Relaxed structures: Ti2Ir9Co

In Ti2Ir9Co, one Ir atom in 36 (site 1 of 4) was replaced by Ru or Au. All runs used one cell of 48 atoms, in which the atoms and the lattice relaxed.

Ti2Ir9Co (P4/mmm), spin-polarized, not the ground state, relaxed in PBEsol:
{"group": "P4/mmm", "cell": {"a": 3.806, "c": 11.453}, "sites": [["Co", "1a", 0, 0, 0], ["Ir", "1c", 0.5, 0.5, 0], ["Ir", "2e", 0, 0.5, 0.5], ["Ir", "2h", 0.5, 0.5, 0.3318], ["Ir", "4i", 0, 0.5, 0.1626], ["Ti", "2g", 0, 0, 0.3325]]}

Ti2Ir9Co (P4/mmm), spin-polarized, not the ground state, relaxed in r2SCAN (doubtful):
{"group": "P4/mmm", "cell": {"a": 3.83, "c": 11.493}, "sites": [["Co", "1a", 0, 0, 0], ["Ir", "1c", 0.5, 0.5, 0], ["Ir", "2e", 0, 0.5, 0.5], ["Ir", "2h", 0.5, 0.5, 0.332], ["Ir", "4i", 0, 0.5, 0.1634], ["Ti", "2g", 0, 0, 0.3323]]}

Ru substituting for Ir (site 1 of 4) in Ti2Ir9Co (P4/mmm), 1 in 36, spin-polarized, not the ground state, relaxed in PBEsol:
{"group": "I4/mmm", "cell": {"a": 7.611, "c": 22.881}, "sites": [["Co", "8h", 0.2493, 0.2493, 0.5], ["Ir", "2a", 0, 0, 0], ["Ir", "4c", 0, 0.5, 0], ["Ir", "4e", 0, 0, 0.166], ["Ir", "4e", 0, 0, 0.3344], ["Ir", "8g", 0, 0.5, 0.1659], ["Ir", "16n", 0, 0.2494, 0.4192], ["Ir", "16n", 0, 0.25, 0.2501], ["Ir", "16n", 0, 0.2501, 0.0813], ["Ru", "2b", 0, 0, 0.5], ["Ti", "16m", 0.2498, 0.2498, 0.1662]]}

Ru substituting for Ir (site 1 of 4) in Ti2Ir9Co (P4/mmm), 1 in 36, spin-polarized, not the ground state, relaxed in r2SCAN (doubtful):
{"group": "I4/mmm", "cell": {"a": 7.662, "c": 22.961}, "sites": [["Co", "8h", 0.2499, 0.2499, 0.5], ["Ir", "2a", 0, 0, 0], ["Ir", "4c", 0, 0.5, 0], ["Ir", "4e", 0, 0, 0.166], ["Ir", "4e", 0, 0, 0.3343], ["Ir", "8g", 0, 0.5, 0.166], ["Ir", "16n", 0, 0.2497, 0.4188], ["Ir", "16n", 0, 0.2499, 0.2501], ["Ir", "16n", 0, 0.25, 0.0818], ["Ru", "2b", 0, 0, 0.5], ["Ti", "16m", 0.2499, 0.2499, 0.1661]]}

Au substituting for Ir (site 1 of 4) in Ti2Ir9Co (P4/mmm), 1 in 36, spin-polarized, not the ground state, relaxed in PBEsol:
{"group": "I4/mmm", "cell": {"a": 7.623, "c": 22.922}, "sites": [["Au", "2b", 0, 0, 0.5], ["Co", "8h", 0.2447, 0.2447, 0], ["Ir", "2a", 0, 0, 0], ["Ir", "4c", 0, 0.5, 0], ["Ir", "4e", 0, 0, 0.1659], ["Ir", "4e", 0, 0, 0.3342], ["Ir", "8g", 0, 0.5, 0.1659], ["Ir", "16n", 0, 0.2493, 0.0813], ["Ir", "16n", 0, 0.25, 0.25], ["Ir", "16n", 0, 0.2522, 0.4172], ["Ti", "16m", 0.2496, 0.2496, 0.3334]]}

Au substituting for Ir (site 1 of 4) in Ti2Ir9Co (P4/mmm), 1 in 36, spin-polarized, not the ground state, relaxed in r2SCAN (doubtful):
{"group": "I4/mmm", "cell": {"a": 7.672, "c": 23.014}, "sites": [["Au", "2b", 0, 0, 0.5], ["Co", "8h", 0.2446, 0.2446, 0], ["Ir", "2a", 0, 0, 0], ["Ir", "4c", 0, 0.5, 0], ["Ir", "4e", 0, 0, 0.166], ["Ir", "4e", 0, 0, 0.334], ["Ir", "8g", 0, 0.5, 0.166], ["Ir", "16n", 0, 0.2494, 0.0819], ["Ir", "16n", 0, 0.25, 0.25], ["Ir", "16n", 0, 0.2519, 0.4168], ["Ti", "16m", 0.2496, 0.2496, 0.3335]]}
